Computed properties of Pb2ScVO6 (P4/mmm)

Pb2ScVO6 was built from Pb2BiVO6 (P4/mmm; itself made from PbTiO3 by substitution) by replacing Bi by Sc.

Method
The geometry is from PBEsol (420 eV cutoff) under symmetry constraints. Values from the machine-learned potential PET-OMat-S follow a separate relaxation.

Computing times, on virtual CPUs of a shared Intel Xeon (Granite Rapids) server
Method | k-points | One run
PBEsol | 8×8×4 | 51 s on 1 CPU
r2SCAN | 8×8×4 | 35 s on 1 CPU
HSE06 | 4×4×2 | 2.9 min on 1 CPU
PET-OMat-S | n/a | under 1 s on 1 CPU
One run is the wall time to compute the 10-atom cell from scratch, at fixed geometry with those k-points, plus any analysis of its bands, orbitals and charges, which differs between methods.

A machine-learned potential finds that this structure, once disturbed, distorts and gains at least 105 meV per atom.

Structure
The crystal is tetragonal (P4/mmm). Its primitive cell in extended XYZ format, in Å:
10
Lattice="3.9816 0 0 0 3.9816 0 0 0 7.8293" pbc="T T T"
O 0 1.991 0
O 1.991 0 0
O 1.991 1.991 6.04
O 0 1.991 3.915
O 1.991 0 3.915
O 1.991 1.991 1.79
V 1.991 1.991 0
Pb 0 0 5.775
Pb 0 0 2.054
Sc 1.991 1.991 3.915

Sc has 6 O at 1.99 to 2.13 Å; V has 6 O at 1.79 to 1.99 Å.

Properties
Method | Formation energy (eV/atom) | Volume per atom (Å³) | Bulk modulus (GPa)
PBEsol | −2.112 | 12.41 | n/a
PET-OMat-S | n/a | 13.01 | 143

It has no band gap in PBEsol.

Stability
At 0 K, PET-OMat-S finds it unstable, with imaginary vibration at the zone centre (down to 412i cm⁻¹).